Relaxed structures from a DFT study of interstitial Al in BN (P63/mmc)

They can include metastable forms and reference structures, such as a clean host or a free molecule. Learned potentials proposed many of the starting structures, and made any amorphous part.

A periodic cell (AlB48N48, charge +1), relaxed in r2SCAN+rVV10 with forces of up to 0.19 eV/Å left:
97
Lattice="3.7508 -6.4965 6.5286 -7.5016 0 6.5286 -5.001 -8.662 0" pbc="T T T"
N -4.995 -5.795 1.514
B -3.742 -5.072 1.507
N -3.742 -3.625 1.493
N -6.247 -7.961 1.593
N -3.744 -7.965 1.648
B -4.995 -7.24 1.574
B -2.493 -7.24 1.643
N -2.488 -5.796 1.565
B -2.49 -2.903 1.556
N -2.498 -1.461 1.567
B -1.247 -0.741 1.627
B -1.244 -5.072 1.678
N -1.236 -3.628 1.658
B -3.748 -9.399 1.797
B -0.008 -2.899 1.848
N 0.006 -1.464 1.752
N -3.756 -5.068 4.423
B -3.738 -3.607 4.388
N -5.015 -2.888 4.401
B -5.019 -5.81 4.463
N -6.272 -5.064 4.48
B -6.291 -3.608 4.456
N -2.507 -2.897 4.605
B -7.516 -10.113 4.73
N -8.768 -9.396 4.749
N -5.015 -7.227 4.699
B -7.524 -5.791 4.716
B -2.503 -5.79 4.681
B -5.017 -1.443 4.657
B -6.268 -7.952 4.787
B -3.764 -7.95 4.826
N -7.514 -7.228 4.807
N -2.516 -7.223 4.826
N -1.269 -5.064 4.831
B -1.262 -3.62 4.803
B -5.02 -10.114 4.933
N -6.27 -9.394 4.852
B -8.768 -7.951 4.855
B -1.265 -7.95 4.937
N -5.026 -11.56 4.974
B -2.517 -10.111 5.021
N -3.77 -9.387 4.962
N -1.264 -9.393 4.998
N -0.014 -7.23 4.967
B -0.017 -5.788 4.968
B -3.772 -12.284 5.054
B -1.263 -12.281 5.077
N -2.519 -11.559 5.074
N 1.233 -5.067 5.055
Al -4.91 -4.258 6.555
B -2.499 -11.569 8.043
N -2.502 -10.122 8.037
B -1.249 -9.399 8.028
B -3.748 -13.732 8.12
N -3.753 -12.288 8.102
B -3.751 -9.399 8.116
N -1.251 -7.953 8.08
B 0.001 -7.232 8.106
B -5.002 -11.568 8.176
N -5.002 -10.123 8.163
B -6.249 -9.409 8.249
N -8.745 -7.964 8.246
N -3.75 -7.954 8.217
B -2.495 -7.239 8.229
N -0.001 -5.789 8.163
N -6.253 -12.29 8.31
N -6.246 -7.961 8.28
B -7.496 -7.243 8.291
B -1.245 -5.072 8.296
N -7.5 -10.133 8.357
B -8.748 -9.402 8.377
B -4.997 -7.251 8.369
N -7.495 -5.793 8.357
N -2.496 -5.798 8.411
B -7.485 -11.564 8.483
N -10 -10.122 8.504
N -4.998 -5.802 8.616
B -6.271 -5.088 8.611
N -6.258 -3.628 8.642
N -8.739 -12.289 8.735
B -10.002 -11.542 8.715
B -3.724 -5.093 8.668
N -3.766 -9.396 11.235
N -5.007 -11.562 11.387
B -5.017 -10.118 11.37
B -3.764 -7.953 11.378
N -2.509 -7.237 11.375
B -7.511 -14.453 11.509
N -6.262 -13.729 11.485
B -6.261 -12.283 11.5
B -7.515 -10.119 11.534
N -6.262 -9.398 11.478
B -6.263 -7.955 11.504
N -5.009 -7.237 11.52
N -8.762 -13.731 11.603
N -7.51 -11.564 11.571
B -5.013 -5.792 11.587

A periodic cell (AlB48N48, net moment 1 μB), relaxed in r2SCAN+rVV10 with forces of up to 0.18 eV/Å left:
97
Lattice="3.7508 -6.4965 6.5286 -7.5016 0 6.5286 -5.001 -8.662 0" pbc="T T T"
N -6.233 -7.908 1.52
N -4.98 -5.745 1.513
B -4.981 -7.19 1.578
B -1.223 -0.69 1.642
B -3.723 -9.354 1.699
N -3.731 -7.909 1.691
B -2.475 -7.195 1.735
B -3.73 -5.026 1.662
N -3.733 -3.582 1.661
B -2.478 -2.857 1.709
B 0.026 -2.861 1.745
N -2.476 -1.41 1.655
N 0.027 -1.413 1.715
N -2.481 -5.751 1.764
B -1.224 -5.027 1.776
N -1.228 -3.581 1.776
B -3.743 -12.254 4.733
N -4.999 -11.531 4.713
B -5.004 -10.084 4.745
N -3.75 -9.362 4.746
N -2.487 -11.53 4.759
B -2.497 -10.085 4.778
N -6.256 -9.367 4.821
B -3.758 -7.919 4.828
N -2.505 -7.197 4.83
B -2.504 -5.755 4.84
B 0.001 -5.755 4.8
N -1.252 -5.033 4.781
N 1.257 -5.036 4.771
B -1.254 -3.59 4.753
N -2.507 -2.869 4.807
B -7.507 -10.088 4.86
N -1.251 -9.363 4.876
B -1.253 -7.919 4.858
N -5.007 -7.199 4.943
N -0.004 -7.195 4.884
N -3.755 -5.035 4.924
B -3.756 -3.591 4.923
N -8.755 -9.371 4.977
B -6.255 -7.934 5.006
B -5.003 -5.756 5.047
N -5.003 -2.871 5.05
B -5.004 -1.427 5.018
B -8.745 -7.938 5.147
N -9.998 -7.202 5.167
B -6.244 -3.585 5.24
N -7.491 -7.249 5.269
B -7.498 -5.797 5.312
N -6.238 -5.035 5.279
N -7.489 -2.848 5.314
N -8.761 -5.041 5.508
N -3.706 -12.251 7.562
B -4.977 -11.52 7.555
N -4.975 -10.059 7.581
N -6.23 -12.243 7.718
B -3.719 -13.686 7.844
B -2.461 -11.527 7.798
B -3.722 -9.345 7.789
B -7.472 -11.517 7.929
N -2.474 -10.08 7.859
B -6.217 -9.354 7.894
N 0.033 -5.744 7.931
B -1.219 -5.025 7.889
N -7.468 -10.073 7.989
N -3.719 -7.916 7.992
B -2.47 -7.189 8.046
N -2.465 -5.742 8.041
B -1.225 -9.357 8.059
N -6.213 -7.925 8.109
N -1.223 -7.913 8.076
B -4.967 -7.194 8.106
B 0.029 -7.187 8.08
B -3.718 -5.025 8.115
N -3.712 -3.579 8.103
N -9.97 -10.08 8.204
B -8.72 -9.355 8.159
N -8.72 -7.914 8.244
B -7.462 -7.2 8.234
N -4.966 -5.751 8.204
B -4.968 -2.862 8.197
N -7.472 -5.757 8.31
B -6.221 -5.031 8.266
N -6.219 -3.584 8.266
Al -4.542 -11.326 9.944
N -8.744 -13.694 11.442
B -8.741 -12.25 11.427
B -4.997 -5.76 11.402
B -6.259 -7.916 11.55
N -5.001 -7.198 11.521
B -7.499 -14.418 11.555
N -7.495 -11.527 11.609
B -7.506 -10.074 11.583
B -3.751 -7.92 11.641
N -2.499 -7.197 11.569
N -6.278 -9.341 11.729
B -6.268 -12.263 11.823
B -5.018 -10.07 11.778

A periodic cell (AlB48N48, net moment 1 μB), relaxed in r2SCAN+rVV10 with forces of up to 0.13 eV/Å left:
97
Lattice="3.7508 -6.4965 6.5286 -7.5016 0 6.5286 -5.001 -8.662 0" pbc="T T T"
B -3.77 -9.372 1.51
N -6.279 -7.925 1.513
N -3.773 -7.927 1.454
B -5.028 -7.2 1.475
B -2.518 -7.205 1.474
N -5.024 -5.751 1.488
N -2.516 -5.759 1.479
B -3.768 -5.033 1.508
N -0.019 -1.431 1.542
B -1.272 -0.707 1.549
B -1.261 -5.041 1.561
N -3.769 -3.593 1.601
N -1.265 -3.598 1.575
B -2.516 -2.873 1.599
B -0.016 -2.875 1.6
N -2.517 -1.43 1.634
B -3.762 -7.966 4.334
N -5.031 -7.237 4.29
N -2.49 -7.238 4.329
N -3.759 -9.401 4.549
B -5.02 -5.79 4.49
B -2.496 -5.786 4.481
N -3.758 -5.068 4.519
B -6.264 -7.955 4.587
B -1.253 -7.956 4.633
B -5.012 -10.122 4.69
B -2.509 -10.119 4.731
N -6.258 -9.396 4.711
N -6.252 -5.076 4.736
N -1.261 -5.069 4.699
N -5.01 -11.56 4.826
B -7.507 -10.121 4.838
N -1.259 -9.395 4.761
N -7.502 -7.236 4.789
N -0.017 -7.234 4.836
B -7.505 -5.794 4.821
B -0.013 -5.79 4.839
B -3.76 -3.63 4.754
B -1.26 -3.624 4.782
N -2.51 -2.907 4.808
B -3.762 -12.284 4.903
N -2.513 -11.555 4.902
N -8.753 -9.403 4.94
B -8.751 -7.958 4.93
B -6.255 -3.634 4.895
N -5.003 -2.914 4.909
N 1.231 -5.065 4.971
B -5.004 -1.465 4.978
Al -3.731 -7.132 6.679
B -3.778 -13.699 8.143
B -2.523 -11.527 8.134
N -10.021 -10.097 8.101
B -8.771 -9.373 8.117
N -8.771 -7.93 8.06
N -3.775 -12.25 8.161
N -7.526 -10.098 8.213
B -7.529 -7.211 8.231
N -7.513 -5.764 8.199
N -6.269 -3.597 8.236
B -5.021 -2.873 8.244
N -6.27 -12.253 8.331
B -7.522 -11.536 8.313
B -5.023 -11.531 8.263
N -5.024 -10.086 8.347
N -2.522 -10.083 8.283
B -6.284 -9.373 8.339
B -1.257 -9.365 8.307
B -0.011 -7.208 8.321
N -0.023 -5.757 8.288
N -6.305 -7.939 8.441
B -6.27 -5.037 8.357
B -1.269 -5.031 8.449
N -3.774 -3.591 8.395
B -3.772 -9.384 8.471
N -1.232 -7.943 8.495
B -2.488 -7.203 8.539
B -5.059 -7.216 8.577
N -5.032 -5.747 8.627
B -3.767 -5.018 8.616
N -3.78 -7.939 8.705
N -2.506 -5.729 8.703
B -7.511 -10.118 11.434
N -6.25 -13.731 11.537
B -8.763 -12.283 11.505
B -6.257 -12.289 11.506
N -7.51 -11.562 11.491
N -5.003 -11.569 11.47
B -5.006 -10.126 11.508
N -6.259 -9.4 11.494
N -3.753 -9.408 11.536
B -6.265 -7.955 11.492
B -7.506 -14.453 11.56
N -8.762 -13.727 11.567
B -3.757 -7.959 11.573
N -5.014 -7.235 11.578
N -2.503 -7.238 11.582
B -5.015 -5.789 11.555

A periodic cell (AlB48N48, charge -1), relaxed in r2SCAN+rVV10 with forces of up to 0.24 eV/Å left:
97
Lattice="3.7508 -6.4965 6.5286 -7.5016 0 6.5286 -5.001 -8.662 0" pbc="T T T"
B -2.504 -7.262 1.611
N -2.51 -5.816 1.595
B -1.26 -5.089 1.564
N -1.257 -3.637 1.592
B -0.002 -2.923 1.613
B -3.747 -9.424 1.702
N -3.744 -7.982 1.748
B -3.76 -5.095 1.714
N -3.751 -3.643 1.726
B -2.502 -2.911 1.722
N 0.006 -1.487 1.761
N -5 -5.817 1.869
N -2.497 -1.466 1.898
B -4.99 -7.272 1.97
B -1.222 -0.751 1.993
N -6.187 -8.002 2.244
N -0.005 -7.3 4.298
N 1.277 -5.063 4.382
N -1.288 -5.056 4.471
B -3.73 -12.294 4.593
B -1.234 -7.975 4.562
N -2.483 -11.571 4.713
N -1.239 -9.415 4.716
N -2.483 -7.24 4.725
B -2.497 -5.784 4.682
B -0.026 -5.841 4.677
B -1.256 -3.643 4.688
N -4.989 -11.584 4.753
B -2.486 -10.131 4.784
B -4.984 -10.142 4.907
N -3.735 -9.411 4.882
B -3.724 -7.959 4.891
N -3.746 -5.071 4.872
B -3.741 -3.629 4.914
N -2.492 -2.906 4.88
B -7.487 -10.13 4.998
N -8.74 -9.404 5.045
N -6.232 -9.417 5.025
B -8.734 -7.957 5.042
B -6.229 -7.965 5.023
N -4.976 -7.241 5.013
B -7.487 -5.796 5.026
B -4.987 -5.796 4.98
N -6.237 -5.068 5.026
B -6.244 -3.625 4.986
N -4.992 -2.903 4.985
B -4.993 -1.459 4.998
N -7.482 -7.24 5.067
Al 0.719 -5.597 6.555
N -7.51 -5.812 8.03
N -7.497 -10.154 8.129
N -10.002 -10.149 8.117
B -8.749 -9.428 8.094
B -6.247 -9.426 8.139
N -8.756 -7.986 8.057
N -6.25 -7.984 8.053
B -7.506 -7.258 8.061
B -5.002 -7.261 8.084
N -5 -5.816 8.06
B -6.258 -5.095 8.05
N -3.746 -3.655 8.131
N -6.253 -3.647 8.058
B -4.999 -2.93 8.095
B -7.49 -11.6 8.196
N -3.752 -7.982 8.175
B -3.749 -5.1 8.157
N -5.001 -10.142 8.265
N -2.498 -10.14 8.339
B -3.747 -9.424 8.256
B -1.252 -9.42 8.324
B -2.505 -7.263 8.297
N -2.507 -5.82 8.315
B -3.695 -13.735 8.429
N -6.242 -12.318 8.363
N -1.259 -7.982 8.405
B -4.982 -11.58 8.457
B -2.506 -11.581 8.484
B -0.017 -7.257 8.544
B -1.26 -5.103 8.491
N -3.744 -12.259 8.681
N -0.019 -5.82 8.709
B -6.266 -7.974 11.068
B -4.978 -5.781 11.08
N -5.003 -7.234 11.184
N -8.73 -13.732 11.257
B -8.736 -12.29 11.303
B -7.49 -10.13 11.309
N -6.238 -9.409 11.272
B -7.49 -14.449 11.432
N -7.489 -11.57 11.409
B -4.994 -10.124 11.429
B -3.751 -7.95 11.376
N -6.241 -13.731 11.546
B -6.238 -12.288 11.506
N -4.99 -11.564 11.539
N -3.745 -9.394 11.456
N -2.497 -7.232 11.466

A periodic cell (AlB48N48, charge -1), relaxed in r2SCAN+rVV10 with forces of up to 0.29 eV/Å left:
97
Lattice="3.7508 -6.4965 6.5286 -7.5016 0 6.5286 -5.001 -8.662 0" pbc="T T T"
B -1.243 -5.075 1.647
B 0.02 -2.914 1.646
B -3.741 -9.409 1.71
B -2.495 -7.241 1.723
N -2.497 -5.796 1.723
B -3.751 -5.074 1.744
N -3.748 -3.63 1.716
N -1.238 -3.632 1.683
B -2.494 -2.909 1.722
N -2.499 -1.468 1.748
N 0.012 -1.472 1.748
B -1.245 -0.746 1.746
N -6.251 -7.964 1.787
N -3.745 -7.965 1.773
B -5.003 -7.242 1.772
N -5.004 -5.794 1.768
N -3.721 -5.073 4.741
B -7.474 -10.128 4.828
N -6.219 -9.407 4.838
B -6.213 -7.964 4.822
B -3.709 -7.971 4.807
N -4.962 -7.245 4.781
N -2.461 -7.25 4.801
B -4.967 -5.797 4.775
B -2.469 -5.799 4.809
N -6.222 -5.074 4.793
B -3.725 -3.628 4.781
N -4.982 -2.9 4.797
N -2.471 -2.905 4.775
N -4.974 -11.572 4.948
B -4.967 -10.134 4.879
N -8.729 -9.404 4.899
N -3.713 -9.416 4.874
B -1.207 -7.968 4.917
N -7.465 -7.243 4.877
B -7.468 -5.799 4.877
N -1.224 -5.075 4.855
B -6.227 -3.63 4.855
B -1.222 -3.634 4.852
B -4.986 -1.461 4.928
B -2.466 -10.146 4.977
N -1.217 -9.419 4.972
B -8.714 -7.963 4.981
N 0.034 -7.249 5.039
B -3.74 -12.313 5.141
N -2.469 -11.585 5.13
B 0.021 -5.791 5.07
N -6.237 -0.741 5.128
B 1.285 -7.984 5.206
N -9.95 -7.243 5.177
B -1.205 -12.294 5.283
N 1.225 -5.065 5.299
N -2.44 -5.815 7.614
N -3.741 -3.564 7.596
N -5.012 -5.796 7.658
B -7.504 -11.554 7.84
B -5.005 -7.23 7.835
B -2.474 -7.229 7.843
N -3.742 -7.951 7.918
B -6.249 -5.078 7.871
B -1.235 -5.086 7.891
B -3.705 -5.035 7.883
B -4.976 -2.892 7.873
N -6.253 -12.294 7.957
N -7.495 -10.114 8.008
B -6.247 -9.396 8.04
N -6.249 -7.955 7.987
N -7.5 -5.794 8.038
N -6.231 -3.631 7.995
B -5.01 -11.571 8.112
N -9.995 -10.121 8.09
N -4.998 -10.121 8.095
B -8.745 -9.399 8.093
B -3.749 -9.39 8.08
N -1.243 -7.964 8.065
B -7.497 -7.236 8.071
N 0.004 -5.798 8.136
B -3.75 -13.738 8.222
N -3.757 -12.289 8.226
B -2.507 -11.566 8.247
N -2.502 -10.12 8.178
B -1.248 -9.401 8.172
N -8.745 -7.958 8.179
B 0.005 -7.239 8.161
Al -4.142 -5.388 9.86
N -4.967 -11.581 11.501
N -3.722 -9.418 11.54
B -6.211 -12.297 11.647
B -7.468 -10.138 11.598
B -4.972 -10.139 11.552
N -6.222 -9.427 11.615
B -5.008 -5.859 11.618
N -7.458 -11.573 11.714
B -3.75 -7.985 11.743
B -7.45 -14.455 11.836
N -8.7 -13.731 11.993
N -4.99 -7.316 11.986

A periodic cell (AlB48N48, charge -1, net moment 2 μB), relaxed in r2SCAN+rVV10 with forces of up to 0.15 eV/Å left:
97
Lattice="3.7508 -6.4965 6.5286 -7.5016 0 6.5286 -5.001 -8.662 0" pbc="T T T"
B -2.508 -7.264 1.63
N -2.513 -5.819 1.618
B -1.261 -5.092 1.574
N -1.26 -3.644 1.619
B -0.006 -2.926 1.62
B -3.755 -9.427 1.697
B -3.764 -5.099 1.725
N -3.755 -3.651 1.732
B -2.506 -2.919 1.744
N -3.755 -7.984 1.754
N -0.004 -1.486 1.752
N -5.01 -5.822 1.877
N -2.503 -1.482 1.927
B -5.002 -7.271 1.954
B -1.24 -0.76 1.971
N -6.226 -7.995 2.199
N 1.256 -5.053 4.324
N -0.004 -7.278 4.428
B -3.748 -12.284 4.586
B -0.011 -5.807 4.583
N -1.278 -5.061 4.595
N -5.006 -11.565 4.722
N -2.489 -11.568 4.688
B -1.239 -7.967 4.661
B -1.259 -3.632 4.745
B -2.494 -10.132 4.792
N -1.245 -9.41 4.763
N -2.492 -7.239 4.798
B -2.499 -5.789 4.775
B -4.997 -10.132 4.895
N -3.744 -9.407 4.886
B -3.736 -7.961 4.921
N -3.75 -5.073 4.926
B -3.747 -3.63 4.948
N -2.499 -2.907 4.925
B -7.499 -10.127 5.015
N -6.244 -9.411 5.032
N -4.988 -7.241 5.026
B -7.498 -5.796 5.047
B -4.995 -5.797 5.009
N -6.245 -5.074 5.037
B -6.249 -3.632 4.967
N -4.998 -2.908 4.977
B -5.004 -1.462 4.978
N -8.751 -9.407 5.057
B -8.746 -7.96 5.052
B -6.241 -7.964 5.05
N -7.493 -7.24 5.091
Al 1.223 -5.451 6.377
N -7.513 -5.816 8.039
N -5.002 -5.817 8.043
N -7.5 -10.153 8.145
N -10.007 -10.149 8.124
B -8.754 -9.43 8.111
B -6.248 -9.427 8.149
N -8.759 -7.986 8.083
N -6.252 -7.985 8.06
N -3.746 -7.983 8.129
B -7.506 -7.261 8.061
B -4.999 -7.261 8.078
B -6.257 -5.095 8.053
B -3.75 -5.099 8.139
N -3.747 -3.654 8.126
N -6.256 -3.646 8.055
B -5.001 -2.931 8.095
B -7.493 -11.599 8.207
B -3.75 -9.424 8.237
B -2.5 -7.259 8.241
N -5.002 -10.146 8.265
N -2.501 -10.144 8.322
B -1.252 -9.423 8.298
N -1.253 -7.981 8.344
N -2.5 -5.816 8.261
N -6.247 -12.317 8.38
B -4.995 -11.58 8.466
B -2.51 -11.581 8.493
B -0.014 -7.254 8.528
B -1.256 -5.104 8.475
B -3.754 -13.732 8.559
N -3.754 -12.262 8.712
N -0.031 -5.826 8.741
B -6.243 -7.985 11.045
N -4.981 -7.283 10.999
N -8.718 -13.729 11.191
B -4.985 -5.811 11.166
B -8.738 -12.298 11.267
B -7.496 -10.13 11.322
N -6.244 -9.417 11.259
B -3.75 -7.971 11.258
B -7.494 -14.451 11.38
N -7.496 -11.569 11.402
B -4.998 -10.132 11.401
N -3.746 -9.413 11.392
N -2.499 -7.24 11.399
N -6.246 -13.734 11.541
B -6.25 -12.292 11.506
N -5 -11.57 11.545

A periodic cell (AlB48N48, charge -2, net moment 1 μB), relaxed in r2SCAN+rVV10 with forces of up to 0.12 eV/Å left:
97
Lattice="3.7508 -6.4965 6.5286 -7.5016 0 6.5286 -5.001 -8.662 0" pbc="T T T"
N 0.003 -1.421 1.262
N -1.274 -3.634 1.403
N -3.747 -7.94 1.468
B -2.496 -7.227 1.493
B -1.225 -0.734 1.515
B -4.993 -7.235 1.635
N -2.5 -5.787 1.567
B -2.496 -2.912 1.551
N -2.486 -1.463 1.608
N -6.241 -7.957 1.679
N -4.998 -5.793 1.729
B -3.75 -5.073 1.655
N -3.753 -3.63 1.656
Al 1.431 -3.23 3.113
N -8.756 -9.382 4.771
B -8.765 -7.942 4.803
N -7.508 -7.226 4.814
B -7.507 -5.781 4.799
B -5.001 -5.783 4.82
N -6.255 -5.063 4.775
N -3.75 -5.059 4.837
B -6.255 -3.613 4.791
B -3.759 -3.61 4.845
N -5.008 -2.887 4.76
B -5.011 -1.442 4.794
B -7.51 -10.11 4.882
B -6.255 -7.95 4.882
N -5.003 -7.228 4.883
B -2.497 -5.778 4.946
N -2.511 -2.889 4.915
N -6.262 -9.387 4.977
B -3.759 -7.962 4.99
B -1.261 -7.958 5.022
N -2.509 -7.229 4.969
N -0.015 -7.24 5.042
B -3.787 -12.327 5.133
N -1.26 -9.397 5.081
N -1.254 -5.058 5.087
B -1.266 -12.269 5.181
B -5.029 -10.126 5.199
B -2.505 -10.133 5.223
N -3.763 -9.394 5.157
B -0.001 -5.8 5.21
B 2.468 -5.799 5.161
B -1.266 -3.601 5.153
N -2.491 -11.555 5.424
N -5.063 -11.539 5.428
N 1.234 -5.136 5.446
N -9.978 -10.055 7.578
N -6.252 -3.648 7.593
B -11.234 -9.374 7.761
B -8.757 -9.386 7.839
B -6.246 -5.067 7.81
N -3.691 -3.642 7.79
N -7.503 -5.795 7.922
N -4.982 -5.797 7.918
B -3.725 -5.058 7.933
B -7.492 -2.901 7.936
B -7.489 -11.579 7.999
N -7.503 -10.122 8.017
N -8.746 -7.941 7.966
B -7.497 -7.227 8.001
B -8.752 -5.064 7.977
B -4.968 -2.856 7.996
B -6.262 -9.401 8.137
N -6.245 -7.954 8.083
B -4.993 -7.225 8.073
N -2.488 -5.799 8.12
N -6.242 -12.295 8.208
B -4.999 -11.567 8.243
B -3.755 -9.4 8.25
B -1.249 -9.405 8.238
N -3.746 -7.957 8.181
N -1.243 -7.962 8.222
B -2.494 -7.236 8.183
B 0.016 -7.243 8.22
B -1.242 -5.074 8.208
B -3.742 -13.735 8.251
N -3.749 -12.292 8.308
B -2.502 -11.569 8.271
N -5.006 -10.118 8.254
N -2.501 -10.122 8.282
N 0.007 -5.8 8.272
N -3.759 -9.387 11.306
N -2.519 -7.215 11.309
B -7.533 -14.435 11.409
N -6.271 -13.719 11.377
B -6.263 -12.276 11.424
N -5.009 -11.554 11.356
B -5.007 -10.109 11.364
N -6.262 -9.397 11.42
B -3.767 -7.943 11.36
B -7.513 -10.115 11.529
B -6.266 -7.954 11.485
N -5.018 -7.232 11.468
N -8.779 -13.718 11.583
N -7.507 -11.558 11.555

A periodic cell (AlB48N48, net moment 1 μB), relaxed in r2SCAN+rVV10 with forces of up to 0.11 eV/Å left:
97
Lattice="3.7508 -6.4965 6.5286 -7.5016 0 6.5286 -5.001 -8.662 0" pbc="T T T"
B -1.256 -5.088 1.542
B -2.506 -7.257 1.604
N -2.508 -5.811 1.589
N -1.257 -3.639 1.592
B -0.003 -2.921 1.607
B -3.748 -9.422 1.689
N -3.75 -7.98 1.732
B -3.757 -5.093 1.704
N -3.75 -3.644 1.729
B -2.501 -2.919 1.737
N 0.001 -1.482 1.75
B -4.989 -7.262 1.936
N -5.002 -5.815 1.852
N -2.497 -1.476 1.94
B -1.229 -0.762 1.988
N -6.206 -7.994 2.201
N -0.001 -7.279 4.334
N 1.267 -5.064 4.337
B -0.017 -5.813 4.442
N -1.269 -5.059 4.494
B -3.736 -12.285 4.576
B -1.242 -7.971 4.594
N -4.988 -11.578 4.732
N -2.489 -11.573 4.71
N -1.24 -9.408 4.738
N -2.485 -7.24 4.736
B -2.496 -5.792 4.702
B -1.25 -3.63 4.701
B -2.489 -10.129 4.789
B -4.986 -10.135 4.899
N -3.736 -9.409 4.879
B -3.731 -7.96 4.895
N -3.737 -5.073 4.886
B -3.74 -3.63 4.928
N -2.488 -2.911 4.902
B -7.486 -10.131 5.011
N -6.233 -9.413 5.027
B -6.233 -7.963 5.046
N -4.979 -7.24 5.01
B -7.489 -5.793 5.04
B -4.985 -5.795 4.983
N -6.237 -5.07 5.021
B -6.242 -3.626 4.981
N -4.991 -2.905 4.987
B -4.995 -1.461 5.006
N -8.74 -9.408 5.062
B -8.741 -7.961 5.065
N -7.488 -7.239 5.083
Al 0.752 -5.702 6.567
B -7.505 -7.258 8.038
N -7.505 -5.811 8.01
N -4.994 -5.814 8.046
B -6.251 -5.09 8.026
N -6.254 -3.643 8.046
N -7.498 -10.151 8.136
N -10.003 -10.147 8.119
B -8.751 -9.425 8.098
B -6.247 -9.426 8.14
N -8.758 -7.982 8.06
N -6.249 -7.983 8.05
B -4.999 -7.26 8.078
N -3.745 -3.652 8.133
B -4.999 -2.928 8.09
B -7.494 -11.593 8.21
B -3.749 -9.423 8.248
N -3.748 -7.979 8.172
B -3.745 -5.095 8.153
N -4.999 -10.147 8.257
N -2.499 -10.141 8.321
B -1.25 -9.422 8.323
B -2.502 -7.261 8.303
N -2.498 -5.816 8.319
N -6.246 -12.315 8.387
B -4.993 -11.58 8.444
N -1.255 -7.98 8.417
B -2.499 -11.58 8.456
B -1.261 -5.094 8.512
B -3.721 -13.736 8.646
N -3.745 -12.275 8.649
B -0.012 -7.267 8.573
N -0.012 -5.816 8.755
B -6.251 -7.975 11.07
N -4.997 -7.235 11.146
B -4.976 -5.787 11.055
N -8.739 -13.733 11.256
B -8.739 -12.289 11.303
B -7.492 -10.128 11.321
N -6.242 -9.403 11.283
B -7.496 -14.453 11.437
N -7.492 -11.569 11.415
B -4.994 -10.122 11.428
N -3.744 -9.397 11.446
B -3.748 -7.956 11.361
B -6.242 -12.289 11.51
N -4.992 -11.563 11.535
N -2.499 -7.235 11.465
N -6.247 -13.734 11.557
